Relaxed structures: Sr2Au4Ga3Al

One point defect at a time was put into Sr2Au4Ga3Al: Ga vacancy (5-fold site); Ga-on-Au antisite (site 1 of 3); Ga interstitial. The perfect cell has 30 atoms. Its lattice was held, and the atoms relaxed.

Sr2Au4Ga3Al (P-4m2), relaxed in r2SCAN:
{"group": "P-4m2", "cell": {"a": 4.487, "c": 10.578}, "sites": [["Al", "1d", 0, 0, 0.5], ["Au", "1a", 0, 0, 0], ["Au", "1b", 0.5, 0.5, 0], ["Au", "2g", 0, 0.5, 0.3724], ["Ga", "1c", 0.5, 0.5, 0.5], ["Ga", "2g", 0, 0.5, 0.1277], ["Sr", "2g", 0, 0.5, 0.7524]]}

Sr2Au4Ga3Al (P-4m2), relaxed in PBEsol:
{"group": "P-4m2", "cell": {"a": 4.447, "c": 10.535}, "sites": [["Al", "1d", 0, 0, 0.5], ["Au", "1a", 0, 0, 0], ["Au", "1b", 0.5, 0.5, 0], ["Au", "2g", 0, 0.5, 0.3715], ["Ga", "1c", 0.5, 0.5, 0.5], ["Ga", "2g", 0, 0.5, 0.1286], ["Sr", "2g", 0, 0.5, 0.7522]]}

A neutral Ga vacancy (5-fold site) in Sr2Au4Ga3Al (P-4m2), 30-atom cell, relaxed in r2SCAN:
29
Lattice="4.4866 4.4866 0 -4.4866 8.9731 0 0 0 10.5776" pbc="T T T"
Au -2.243 6.73 0.021
Au 0 8.973 0.024
Ga -2.242 4.49 1.331
Ga 2.243 4.487 1.282
Ga -2.244 8.97 1.331
Sr -0.004 6.741 2.562
Sr 0.004 11.205 2.562
Sr 0 2.243 2.666
Au 2.243 4.487 3.876
Au -2.227 8.957 3.933
Au 2.227 8.989 3.933
Al 0.006 4.621 5.27
Ga -2.243 6.73 5.335
Ga 2.116 6.723 5.278
Al 0 8.973 5.329
Ga -2.116 11.224 5.278
Al -0.006 13.325 5.27
Au 0 2.243 6.309
Au -0.03 6.76 6.763
Au 0.03 11.186 6.763
Sr -2.196 4.436 7.993
Sr 2.243 4.487 7.976
Sr -2.291 9.024 7.993
Ga 0.079 6.646 9.358
Ga -0.079 11.301 9.358
Au 0 0.195 10.557
Au 2.059 2.242 10.559
Au 0 4.291 10.557
Au 2.427 6.732 10.559

A neutral Ga vacancy (5-fold site) in Sr2Au4Ga3Al (P-4m2), 30-atom cell, relaxed in PBEsol:
29
Lattice="4.4473 4.4473 0 -4.4473 8.8945 0 0 0 10.5354" pbc="T T T"
Au -2.224 6.671 0.018
Au 0 8.895 0.019
Ga -2.219 4.446 1.331
Ga 2.224 4.447 1.29
Ga -2.228 8.896 1.331
Sr 0 6.677 2.549
Sr 0 11.112 2.549
Sr 0 2.224 2.651
Au 2.224 4.447 3.861
Au -2.209 8.88 3.906
Au 2.209 8.909 3.906
Al 0.003 4.563 5.252
Ga -2.224 6.671 5.309
Ga 2.112 6.666 5.259
Al 0 8.895 5.305
Ga -2.112 11.123 5.259
Al -0.003 13.226 5.252
Au 0 2.224 6.346
Au -0.028 6.699 6.742
Au 0.028 11.09 6.742
Sr 2.224 4.447 7.941
Sr -2.177 4.398 7.964
Sr -2.271 8.944 7.964
Ga 0.084 6.584 9.318
Ga -0.084 11.205 9.318
Au -0.003 0.205 10.5
Au 2.027 2.225 10.502
Au 0.003 4.242 10.5
Au 2.42 6.67 10.502

A neutral Ga-on-Au antisite (site 1 of 3) in Sr2Au4Ga3Al (P-4m2), 30-atom cell, relaxed in r2SCAN:
{"group": "C222", "cell": {"a": 6.345, "b": 19.035, "c": 10.578}, "sites": [["Al", "2d", 0, 0, 0.5], ["Al", "4h", 0, 0.3294, 0.5], ["Au", "2b", 0, 0.5, 0], ["Au", "4g", 0, 0.1623, 0], ["Au", "4g", 0, 0.3383, 0], ["Au", "4k", 0.25, 0.25, 0.3639], ["Au", "8l", 0.2499, 0.4147, 0.6226], ["Ga", "2a", 0, 0, 0], ["Ga", "2c", 0, 0.5, 0.5], ["Ga", "4h", 0, 0.1702, 0.5], ["Ga", "4k", 0.25, 0.25, 0.1181], ["Ga", "8l", 0.2492, 0.0805, 0.8663], ["Sr", "4k", 0.25, 0.25, 0.7589], ["Sr", "8l", 0.2499, 0.0834, 0.2501]]}

A neutral Ga-on-Au antisite (site 1 of 3) in Sr2Au4Ga3Al (P-4m2), 30-atom cell, relaxed in PBEsol:
{"group": "C222", "cell": {"a": 6.289, "b": 18.868, "c": 10.535}, "sites": [["Al", "2d", 0, 0, 0.5], ["Al", "4h", 0, 0.3296, 0.5], ["Au", "2b", 0, 0.5, 0], ["Au", "4g", 0, 0.1622, 0], ["Au", "4g", 0, 0.3381, 0], ["Au", "4k", 0.25, 0.25, 0.3633], ["Au", "8l", 0.2499, 0.4148, 0.6236], ["Ga", "2a", 0, 0, 0], ["Ga", "2c", 0, 0.5, 0.5], ["Ga", "4h", 0, 0.1701, 0.5], ["Ga", "4k", 0.25, 0.25, 0.1192], ["Ga", "8l", 0.2498, 0.0808, 0.8656], ["Sr", "4k", 0.25, 0.25, 0.7587], ["Sr", "8l", 0.2497, 0.0833, 0.2501]]}

A neutral Ga interstitial in Sr2Au4Ga3Al (P-4m2), 30-atom cell, relaxed in r2SCAN:
31
Lattice="4.4866 4.4866 0 -4.4866 8.9731 0 0 0 10.5776" pbc="T T T"
Ga -2.302 8.892 1.111
Ga 2.191 8.944 1.136
Ga 2.22 4.345 1.174
Au 2.238 6.649 2.25
Sr -0.01 11.146 2.4
Sr -0.509 6.675 2.518
Sr 0.493 2.145 2.587
Au -2.234 8.889 3.816
Au 2.161 8.972 3.835
Au 2.312 4.349 3.885
Al -0.023 4.439 5.138
Ga 2.227 6.675 5.089
Ga -2.339 6.656 5.219
Al -0.03 8.972 5.193
Ga -2.106 11.118 5.221
Al 0.052 13.288 5.192
Au 0.023 2.146 6.352
Au -0.015 6.687 6.43
Au 0.019 11.134 6.648
Sr 2.242 4.432 7.748
Sr -2.23 8.893 7.845
Sr 2.255 8.895 7.788
Ga 0.048 2.204 8.905
Ga 0.059 6.631 9.006
Ga 0.007 11.191 9.169
Ga 2.332 6.631 10.229
Au -2.18 6.659 10.345
Au -0.028 4.372 10.392
Au 4.414 4.539 10.4
Au -0.037 8.875 10.404
Au -2.276 11.13 10.358

A neutral Ga interstitial in Sr2Au4Ga3Al (P-4m2), 30-atom cell, relaxed in PBEsol:
31
Lattice="4.4473 4.4473 0 -4.4473 8.8945 0 0 0 10.5354" pbc="T T T"
Ga -2.293 8.816 1.144
Ga 2.156 8.881 1.121
Ga 2.21 4.284 1.186
Au 2.219 6.592 2.219
Sr -0.012 11.046 2.4
Sr -0.506 6.612 2.503
Sr 0.487 2.128 2.598
Au -2.207 8.809 3.797
Au 2.14 8.887 3.792
Au 2.293 4.323 3.86
Al -0.028 4.408 5.111
Ga 2.199 6.624 5.076
Ga -2.307 6.589 5.194
Al -0.02 8.883 5.177
Ga -2.087 11.024 5.198
Al 0.054 13.169 5.172
Au 0.021 2.131 6.322
Au -0.016 6.625 6.428
Au 0.024 11.032 6.627
Sr 2.224 4.394 7.711
Sr -2.209 8.814 7.804
Sr 2.235 8.819 7.765
Ga 0.064 2.184 8.844
Ga 0.057 6.571 8.978
Ga 0 11.104 9.129
Ga 2.329 6.562 10.178
Au -0.023 4.323 10.35
Au -2.167 6.616 10.307
Au -2.264 11.025 10.325
Au 4.382 4.508 10.357
Au -0.062 8.805 10.358
